Relaxed structures: VMo7

In VMo7, every V atom was replaced by Cr or Mn. Each began in the structure of VMo7, and the atoms and the lattice relaxed within its symmetry.

CrMo7 (P4/mmm), relaxed in PBEsol (Quantum ESPRESSO):
{"group": "P4/mmm", "cell": {"a": 4.374, "c": 6.196}, "sites": [["Cr", "1a", 0, 0, 0], ["Mo", "1b", 0, 0, 0.5], ["Mo", "1c", 0.5, 0.5, 0], ["Mo", "1d", 0.5, 0.5, 0.5], ["Mo", "4i", 0, 0.5, 0.2461]]}
